Relaxed structures: Mo2SSe2Te

In Mo2SSe2Te, every Mo atom was replaced by Nb, Sn or Re. Each began in the structure of Mo2SSe2Te, and the atoms and the lattice relaxed within its symmetry.

Nb2SSe2Te (P3m1), relaxed in PBE+D3(BJ) (VASP):
{"group": "P3m1", "cell": {"a": 3.445, "c": 12.637}, "sites": [["Nb", "1b", "1/3", "2/3", 0.7418], ["Nb", "1c", "2/3", "1/3", 0.2727], ["S", "1b", "1/3", "2/3", 0.3853], ["Se", "1c", "2/3", "1/3", 0.6098], ["Se", "1c", "2/3", "1/3", 0.8744], ["Te", "1b", "1/3", "2/3", 0.1159]]}

Re2SSe2Te (P3m1), unstable to distortion according to a learned potential, relaxed in PBE+D3(BJ) (VASP):
{"group": "P3m1", "cell": {"a": 3.24, "c": 12.895}, "sites": [["Re", "1b", "1/3", "2/3", 0.7414], ["Re", "1c", "2/3", "1/3", 0.2744], ["S", "1b", "1/3", "2/3", 0.3853], ["Se", "1c", "2/3", "1/3", 0.6109], ["Se", "1c", "2/3", "1/3", 0.8744], ["Te", "1b", "1/3", "2/3", 0.1136]]}

Nb2SSe2Te (P3m1), held on the lattice of Mo2SSe2Te, relaxed in PBE+D3(BJ) (VASP):
{"group": "P3m1", "cell": {"a": 3.299, "c": 12.784}, "sites": [["Nb", "1b", "1/3", "2/3", 0.7435], ["Nb", "1c", "2/3", "1/3", 0.2712], ["S", "1b", "1/3", "2/3", 0.3884], ["Se", "1c", "2/3", "1/3", 0.6086], ["Se", "1c", "2/3", "1/3", 0.8787], ["Te", "1b", "1/3", "2/3", 0.1097]]}
